Relaxed structures: Tl2InTiCl6

In Tl2InTiCl6, one Ti atom in 4 was replaced by Mn or Pt. All runs used one cell of 40 atoms, in which the atoms and the lattice relaxed.

Tl2InTiCl6 (R-3), spin-polarized, relaxed in r2SCAN:
{"group": "R-3", "cell": {"a": 7.899, "c": 16.326}, "sites": [["Cl", "18f", 0.0438, 0.2722, 0.5851], ["In", "3a", 0, 0, 0], ["Ti", "3b", 0, 0, 0.5], ["Tl", "6c", 0, 0, 0.2582]]}

Tl2InTiCl6 (R-3), spin-polarized, relaxed in r2SCAN+rVV10:
{"group": "R-3", "cell": {"a": 7.811, "c": 15.848}, "sites": [["Cl", "18f", 0.0404, 0.2711, 0.5879], ["In", "3a", 0, 0, 0], ["Ti", "3b", 0, 0, 0.5], ["Tl", "6c", 0, 0, 0.2484]]}

Mn substituting for Ti in Tl2InTiCl6 (R-3), 1 in 4, spin-polarized, relaxed in r2SCAN:
{"group": "R-3", "cell": {"a": 15.768, "c": 16.467}, "sites": [["Cl", "18f", 0.0179, 0.6343, 0.4166], ["Cl", "18f", 0.0262, 0.142, 0.4119], ["Cl", "18f", 0.0357, 0.2235, 0.7458], ["Cl", "18f", 0.0544, 0.8569, 0.9153], ["In", "3a", 0, 0, 0], ["In", "9e", 0, 0.5, 0], ["Mn", "3b", 0, 0, 0.5], ["Ti", "9d", 0, 0.5, 0.5], ["Tl", "6c", 0, 0, 0.2672], ["Tl", "18f", 0.0097, 0.5111, 0.2543]]}

Mn substituting for Ti in Tl2InTiCl6 (R-3), 1 in 4, spin-polarized, relaxed in PBEsol:
{"group": "R-3", "cell": {"a": 15.514, "c": 16.31}, "sites": [["Cl", "18f", 0.0185, 0.6347, 0.4168], ["Cl", "18f", 0.0257, 0.1421, 0.4127], ["Cl", "18f", 0.0348, 0.2219, 0.7461], ["Cl", "18f", 0.0535, 0.8553, 0.9176], ["In", "3a", 0, 0, 0], ["In", "9e", 0, 0.5, 0], ["Mn", "3b", 0, 0, 0.5], ["Ti", "9d", 0, 0.5, 0.5], ["Tl", "6c", 0, 0, 0.2697], ["Tl", "18f", 0.0078, 0.5094, 0.2572]]}

Mn substituting for Ti in Tl2InTiCl6 (R-3), 1 in 4, spin-polarized, relaxed in r2SCAN+rVV10:
{"group": "R-3", "cell": {"a": 15.639, "c": 15.867}, "sites": [["Cl", "18f", 0.0174, 0.6337, 0.4144], ["Cl", "18f", 0.0232, 0.1419, 0.4101], ["Cl", "18f", 0.0356, 0.2219, 0.7428], ["Cl", "18f", 0.0523, 0.8549, 0.9194], ["In", "3a", 0, 0, 0], ["In", "9e", 0, 0.5, 0], ["Mn", "3b", 0, 0, 0.5], ["Ti", "9d", 0, 0.5, 0.5], ["Tl", "6c", 0, 0, 0.2581], ["Tl", "18f", 0.0063, 0.5079, 0.2451]]}

Pt substituting for Ti in Tl2InTiCl6 (R-3), 1 in 4, spin-polarized, relaxed in r2SCAN:
{"group": "R-3", "cell": {"a": 15.405, "c": 17.08}, "sites": [["Cl", "18f", 0.021, 0.638, 0.4155], ["Cl", "18f", 0.0276, 0.218, 0.7505], ["Cl", "18f", 0.0504, 0.8527, 0.9144], ["Cl", "18f", 0.0578, 0.1513, 0.419], ["In", "3a", 0, 0, 0], ["In", "9e", 0, 0.5, 0], ["Pt", "3b", 0, 0, 0.5], ["Ti", "9d", 0, 0.5, 0.5], ["Tl", "6c", 0, 0, 0.2668], ["Tl", "18f", 0.0217, 0.5149, 0.2606]]}

Pt substituting for Ti in Tl2InTiCl6 (R-3), 1 in 4, spin-polarized, relaxed in PBEsol (doubtful):
{"group": "R-3", "cell": {"a": 15.256, "c": 16.774}, "sites": [["Cl", "18f", 0.0189, 0.6371, 0.4177], ["Cl", "18f", 0.031, 0.2177, 0.7498], ["Cl", "18f", 0.0503, 0.8517, 0.9166], ["Cl", "18f", 0.0538, 0.1528, 0.4193], ["In", "3a", 0, 0, 0], ["In", "9e", 0, 0.5, 0], ["Pt", "3b", 0, 0, 0.5], ["Ti", "9d", 0, 0.5, 0.5], ["Tl", "6c", 0, 0, 0.2755], ["Tl", "18f", 0.0195, 0.5174, 0.2614]]}

Pt substituting for Ti in Tl2InTiCl6 (R-3), 1 in 4, spin-polarized, relaxed in r2SCAN+rVV10:
{"group": "R-3", "cell": {"a": 15.266, "c": 16.671}, "sites": [["Cl", "18f", 0.0212, 0.638, 0.4124], ["Cl", "18f", 0.0245, 0.2162, 0.7512], ["Cl", "18f", 0.0474, 0.8509, 0.9151], ["Cl", "18f", 0.0586, 0.1524, 0.418], ["In", "3a", 0, 0, 0], ["In", "9e", 0, 0.5, 0], ["Pt", "3b", 0, 0, 0.5], ["Ti", "9d", 0, 0.5, 0.5], ["Tl", "6c", 0, 0, 0.2597], ["Tl", "18f", 0.0222, 0.514, 0.255]]}
